Relaxed structures: Ba2Sc2O5

One point defect at a time was put into Ba2Sc2O5: O vacancy (6-fold site); Sc vacancy (4-fold site); Cu interstitial. The perfect cell has 36 atoms. Its lattice was held, and the atoms relaxed.

Ba2Sc2O5 (Ima2), relaxed in r2SCAN:
{"group": "Ima2", "cell": {"a": 16.312, "b": 6.064, "c": 5.935}, "sites": [["Ba", "8c", 0.1091, 0.5137, 0.4993], ["O", "4b", 0.25, 0.1573, 0.1528], ["O", "8c", 0.0076, 0.2469, 0.2504], ["O", "8c", 0.1372, 0.5493, 0.0137], ["Sc", "4a", 0, 0, 0.5023], ["Sc", "4b", 0.25, 0.0676, 0.4726]]}

Ba2Sc2O5 (Ima2), relaxed in PBEsol:
{"group": "Ima2", "cell": {"a": 16.186, "b": 6.023, "c": 5.885}, "sites": [["Ba", "8c", 0.1086, 0.0145, 0.4999], ["O", "4b", 0.25, 0.6531, 0.1487], ["O", "8c", 0.0078, 0.7466, 0.2506], ["O", "8c", 0.137, 0.0503, 0.0149], ["Sc", "4a", 0, 0, 0.0029], ["Sc", "4b", 0.25, 0.568, 0.472]]}

Ba2Sc2O5 (Ima2), relaxed in r2SCAN+D3(BJ):
{"group": "Ima2", "cell": {"a": 16.259, "b": 6.043, "c": 5.914}, "sites": [["Ba", "8c", 0.1092, 0.5132, 0.0012], ["O", "4b", 0.25, 0.1573, 0.3469], ["O", "8c", 0.0078, 0.2468, 0.25], ["O", "8c", 0.1371, 0.5501, 0.4858], ["Sc", "4a", 0, 0, 0.9979], ["Sc", "4b", 0.25, 0.0667, 0.0267]]}

A neutral O vacancy (6-fold site) in Ba2Sc2O5 (Ima2), 36-atom cell, spin-polarized, relaxed in r2SCAN:
35
Lattice="0 6.0637 -5.9352 0 -6.0637 -5.9352 -8.1562 3.0319 -2.9676" pbc="T T T"
O -4.011 1.516 -13.295
O -6.102 3.243 -12.031
Ba -1.943 0.071 -11.881
Ba -6.236 -0.102 -11.753
Sc -4.131 2.799 -11.8
O -7.976 1.483 -10.444
O -0.194 1.457 -10.366
O -4.1 1.547 -10.314
O -7.976 7.613 -10.211
O -2.072 -0.389 -8.951
Ba -6.236 -2.929 -8.902
Sc -4.012 0.238 -8.876
Ba -1.905 3.107 -8.937
Ba -1.943 -3.102 -8.775
Ba -6.272 2.979 -8.777
O -5.979 -0.25 -8.728
Sc -0.035 0.131 -8.742
O -6.102 5.853 -8.625
O -0.068 -4.547 -7.36
O -8.058 1.516 -7.36
O -3.923 1.516 -7.36
O -0.155 1.516 -7.36
Sc -0.035 2.902 -5.979
O -5.979 3.283 -5.992
Sc -0.003 -3.039 -5.901
O -2.168 -2.719 -5.937
Ba -6.272 0.054 -5.944
Ba -1.905 -0.074 -5.784
Sc -4.012 2.795 -5.844
O -2.072 3.422 -5.769
O -4.1 1.486 -4.406
O -0.194 1.575 -4.355
Sc -0.003 0.008 -2.884
Sc -4.131 0.233 -2.921
O -2.168 -0.312 -2.849

A neutral O vacancy (6-fold site) in Ba2Sc2O5 (Ima2), 36-atom cell, spin-polarized, relaxed in PBEsol:
35
Lattice="0 6.023 -5.8851 0 -6.023 -5.8851 -8.0928 3.0115 -2.9426" pbc="T T T"
O -3.985 1.506 -13.183
O -6.042 3.277 -11.865
Ba -1.906 0.067 -11.772
Ba -6.207 -0.078 -11.679
Sc -4.088 2.788 -11.709
O -7.92 1.477 -10.337
O -0.185 1.456 -10.272
O -4.072 1.538 -10.225
O -2.08 -0.425 -8.916
Ba -1.877 3.087 -8.866
Ba -6.207 -2.933 -8.802
Sc -8.084 -0.006 -8.792
Sc -3.986 0.237 -8.782
Ba -1.906 -3.078 -8.709
O -5.919 -0.313 -8.709
Sc -0.046 0.111 -8.679
Ba -6.231 2.989 -8.715
O -6.042 5.759 -8.616
O -0.098 -4.517 -7.298
O -7.94 1.506 -7.298
O -3.908 1.506 -7.298
O -0.207 1.506 -7.298
Ba -6.231 0.023 -5.882
Sc -0.046 2.901 -5.918
O -5.919 3.326 -5.887
O -2.14 -2.683 -5.835
Sc -3.986 2.776 -5.814
Sc -8.084 3.018 -5.804
Ba -1.877 -0.075 -5.731
O -2.08 3.437 -5.68
O -4.072 1.475 -4.372
O -7.92 1.535 -4.259
O -0.185 1.556 -4.325
O -2.14 -0.327 -2.876
Sc -4.088 0.225 -2.888

A neutral O vacancy (6-fold site) in Ba2Sc2O5 (Ima2), 36-atom cell, spin-polarized, relaxed in r2SCAN+D3(BJ):
35
Lattice="0 6.0428 -5.9139 0 -6.0428 -5.9139 -8.1296 3.0214 -2.9569" pbc="T T T"
O -4.002 1.511 -13.248
O -6.082 3.24 -11.988
Ba -1.94 0.073 -11.838
Sc -4.117 2.797 -11.756
Ba -6.211 -0.097 -11.713
O -7.944 1.476 -10.408
O -4.088 1.543 -10.276
O -0.198 1.451 -10.33
O -7.944 7.589 -10.173
Ba -6.211 -2.924 -8.869
O -2.065 -0.398 -8.919
Ba -1.903 3.091 -8.903
Sc -3.999 0.229 -8.845
Ba -1.94 -3.093 -8.744
O -5.96 -0.256 -8.692
Sc -0.035 0.127 -8.713
Ba -6.247 2.968 -8.75
O -6.082 5.825 -8.593
O -0.069 -4.532 -7.334
O -8.03 1.511 -7.334
O -3.907 1.511 -7.334
O -0.159 1.511 -7.334
Sc -0.035 2.896 -5.954
O -5.96 3.278 -5.975
Sc -0.002 -3.028 -5.879
O -2.16 -2.704 -5.918
Ba -6.247 0.054 -5.918
Ba -1.903 -0.069 -5.765
Sc -3.999 2.793 -5.823
O -2.065 3.42 -5.748
O -4.088 1.48 -4.392
O -0.198 1.572 -4.338
Sc -0.002 0.008 -2.874
Sc -4.117 0.225 -2.912
O -2.16 -0.316 -2.836

A neutral Sc vacancy (4-fold site) in Ba2Sc2O5 (Ima2), 36-atom cell, spin-polarized, relaxed in r2SCAN:
35
Lattice="0 6.0637 -5.9352 0 -6.0637 -5.9352 -8.1562 3.0319 -2.9676" pbc="T T T"
O -5.897 3.128 -11.977
Sc -4.078 2.553 -11.378
O -4.078 0.614 -11.196
O -8.096 1.5 -10.423
O -0.06 1.5 -10.423
O -4.078 2.571 -9.399
O -5.956 -0.237 -8.956
O -2.2 -0.237 -8.956
Sc -8.058 -0.039 -8.966
Sc -0.098 -0.039 -8.966
Sc -4.078 0.535 -9.025
Ba -6.492 3.163 -8.955
Ba -1.664 3.163 -8.955
Ba -6.223 -3.044 -8.883
Ba -1.933 -3.044 -8.883
O -6.218 5.869 -8.943
O -7.995 1.468 -7.474
O -0.162 1.468 -7.474
O -4.078 0.891 -6.96
O -5.932 3.379 -6.27
O -2.225 3.379 -6.27
Ba -6.382 6.026 -6.051
Ba -1.774 6.026 -6.051
O -2.259 -2.936 -6.042
Ba -6.246 -0.17 -5.986
Ba -1.91 -0.17 -5.986
Sc -4.078 2.656 -6.006
Sc -7.96 3.033 -5.993
Sc -0.196 3.033 -5.993
O -7.888 1.502 -4.512
O -0.268 1.502 -4.512
O -8.137 4.525 -4.515
O -0.02 4.525 -4.515
O -4.078 2.331 -4.11
O -1.939 -0.195 -3.008

A neutral Sc vacancy (4-fold site) in Ba2Sc2O5 (Ima2), 36-atom cell, spin-polarized, relaxed in PBEsol:
35
Lattice="0 6.023 -5.8851 0 -6.023 -5.8851 -8.0928 3.0115 -2.9426" pbc="T T T"
O -5.86 3.113 -11.882
Sc -4.046 2.53 -11.287
O -4.046 0.596 -11.106
O -8.02 1.493 -10.334
O -0.072 1.493 -10.334
O -4.046 2.54 -9.319
O -5.913 -0.256 -8.86
O -2.18 -0.256 -8.86
Sc -7.994 -0.041 -8.892
Sc -0.099 -0.041 -8.892
Sc -4.046 0.519 -8.94
Ba -6.436 3.165 -8.881
Ba -1.657 3.165 -8.881
O -6.236 5.812 -8.848
O -7.924 1.463 -7.41
O -0.169 1.463 -7.41
O -4.046 0.87 -6.879
O -5.88 3.382 -6.236
O -2.213 3.382 -6.236
O -2.233 -2.91 -5.997
Sc -4.046 2.645 -5.955
Sc -7.917 3.021 -5.95
Sc -0.176 3.021 -5.95
Ba -6.338 5.985 -6.024
Ba -1.755 5.985 -6.024
Ba -6.214 -0.174 -5.929
Ba -1.879 -0.174 -5.929
O -7.826 1.494 -4.481
O -0.267 1.494 -4.481
O -8.059 4.493 -4.473
O -0.034 4.493 -4.473
O -4.046 2.36 -4.06
O -1.857 -0.211 -2.963
Ba -6.187 2.975 -2.928
Ba -1.906 2.975 -2.928

A neutral Sc vacancy (4-fold site) in Ba2Sc2O5 (Ima2), 36-atom cell, spin-polarized, relaxed in r2SCAN+D3(BJ):
35
Lattice="0 6.0428 -5.9139 0 -6.0428 -5.9139 -8.1296 3.0214 -2.9569" pbc="T T T"
O -5.881 3.121 -11.938
Sc -4.065 2.549 -11.338
O -4.065 0.613 -11.16
O -8.065 1.496 -10.384
O -0.065 1.496 -10.384
O -4.065 2.568 -9.359
Sc -4.065 0.53 -8.993
O -5.934 -0.248 -8.925
O -2.196 -0.248 -8.925
Sc -8.031 -0.04 -8.932
Sc -0.099 -0.04 -8.932
Ba -6.472 3.158 -8.922
Ba -1.658 3.158 -8.922
O -6.185 5.858 -8.914
Ba -6.196 -3.037 -8.848
Ba -1.933 -3.037 -8.848
O -7.964 1.462 -7.445
O -0.166 1.462 -7.445
O -4.065 0.887 -6.939
O -5.913 3.375 -6.249
O -2.216 3.375 -6.249
O -2.249 -2.922 -6.025
Ba -6.218 -0.171 -5.96
Ba -1.911 -0.171 -5.96
Sc -4.065 2.65 -5.991
Sc -7.937 3.02 -5.97
Sc -0.193 3.02 -5.97
Ba -6.361 6.007 -6.032
Ba -1.768 6.007 -6.032
O -7.853 1.493 -4.492
O -0.276 1.493 -4.492
O -8.112 4.506 -4.498
O -0.018 4.506 -4.498
O -4.065 2.307 -4.099
O -1.945 -0.185 -3

A neutral Cu interstitial in Ba2Sc2O5 (Ima2), 36-atom cell, spin-polarized, relaxed in r2SCAN:
37
Lattice="0 6.0637 -5.9352 0 -6.0637 -5.9352 -8.1562 3.0319 -2.9676" pbc="T T T"
O -4.021 1.116 -12.895
O -5.947 3.314 -11.946
Ba -6.394 0.112 -11.744
Sc -4.06 2.687 -11.743
O -8.134 1.52 -10.43
O -0.203 1.528 -10.415
O -4.075 1.972 -9.915
O -2.252 -0.358 -9.055
Ba -6.461 2.932 -9.118
O -5.944 -0.258 -8.966
Sc -0.114 0.02 -8.984
Ba -6.356 -2.928 -8.906
Ba -1.826 3.193 -8.873
O -5.803 5.631 -8.914
Sc -8.102 6.031 -8.904
Sc -4.072 0.38 -8.762
O -0.118 1.496 -7.467
Cu -4.936 4.453 -7.471
O -8.009 1.491 -7.433
O -7.99 7.574 -7.444
O -4.047 0.933 -6.867
O -2.227 -2.648 -5.97
Ba -6.381 -0.091 -5.972
Sc -8.089 3.069 -5.982
O -5.855 3.414 -6.036
Ba -1.813 5.905 -5.998
Sc -0.106 -3.053 -5.933
Ba -1.761 -0.028 -5.919
O -2.064 3.179 -5.907
Sc -3.984 2.626 -5.84
O -7.954 1.526 -4.465
O -0.003 1.533 -4.464
O -4.11 2.075 -3.949
O -2.09 -0.163 -3.104
Ba -1.776 3.058 -3.013
Sc -3.975 0.423 -2.855
O -0.109 1.51 -1.485

A neutral Cu interstitial in Ba2Sc2O5 (Ima2), 36-atom cell, spin-polarized, relaxed in PBEsol:
37
Lattice="0 6.023 -5.8851 0 -6.023 -5.8851 -8.0928 3.0115 -2.9426" pbc="T T T"
O -3.992 1.069 -12.75
O -5.91 3.288 -11.853
Ba -6.35 0.103 -11.65
Sc -4.031 2.666 -11.64
O -8.076 1.511 -10.347
O -0.207 1.519 -10.33
O -4.042 1.992 -9.803
O -2.236 -0.363 -8.991
Ba -6.417 2.916 -9.047
O -5.906 -0.253 -8.895
Sc -0.118 0.018 -8.912
O -5.746 5.58 -8.853
Ba -6.318 -2.895 -8.834
Ba -1.811 3.182 -8.801
Sc -8.032 5.99 -8.837
Sc -4.042 0.382 -8.682
O -7.944 1.48 -7.372
O -0.12 1.486 -7.407
Cu -4.884 4.42 -7.413
O -7.923 7.52 -7.387
O -4.021 0.898 -6.78
O -5.808 3.4 -5.98
Ba -1.794 5.854 -5.952
Sc -0.111 -3.031 -5.889
O -2.21 -2.623 -5.927
Ba -6.344 -0.105 -5.935
Ba -1.74 -0.033 -5.871
Sc -8.019 3.047 -5.935
O -2.045 3.162 -5.864
Sc -3.954 2.603 -5.781
O -7.883 1.515 -4.432
O -0.003 1.523 -4.43
O -4.076 2.107 -3.878
O -2.072 -0.167 -3.084
Ba -1.75 3.043 -2.998
Sc -3.942 0.432 -2.828
O -0.112 1.497 -1.476

A neutral Cu interstitial in Ba2Sc2O5 (Ima2), 36-atom cell, spin-polarized, relaxed in r2SCAN+D3(BJ):
37
Lattice="0 6.0428 -5.9139 0 -6.0428 -5.9139 -8.1296 3.0214 -2.9569" pbc="T T T"
O -4.013 1.11 -12.852
O -5.934 3.305 -11.905
Ba -6.369 0.11 -11.7
Sc -4.049 2.683 -11.705
O -8.107 1.515 -10.391
O -0.208 1.522 -10.375
O -4.061 1.965 -9.881
Ba -6.437 2.919 -9.08
O -2.245 -0.364 -9.025
Ba -6.334 -2.921 -8.869
O -5.93 -0.261 -8.933
Sc -0.112 0.018 -8.949
O -5.786 5.61 -8.892
Sc -8.071 6.011 -8.872
Ba -1.823 3.179 -8.839
Sc -4.059 0.372 -8.732
O -7.979 1.485 -7.403
O -0.12 1.491 -7.438
Cu -4.911 4.44 -7.449
O -7.96 7.546 -7.416
O -4.035 0.928 -6.842
O -2.22 -2.635 -5.952
Sc -8.059 3.057 -5.958
O -5.838 3.408 -6.017
Ba -1.811 5.888 -5.974
Sc -0.104 -3.043 -5.911
Ba -6.357 -0.091 -5.947
Ba -1.756 -0.024 -5.895
O -2.057 3.173 -5.889
Sc -3.971 2.622 -5.822
O -7.925 1.522 -4.448
O -0.002 1.528 -4.446
O -4.098 2.076 -3.934
O -2.082 -0.165 -3.097
Ba -1.772 3.045 -2.998
Sc -3.962 0.421 -2.853
O -0.111 1.503 -1.478
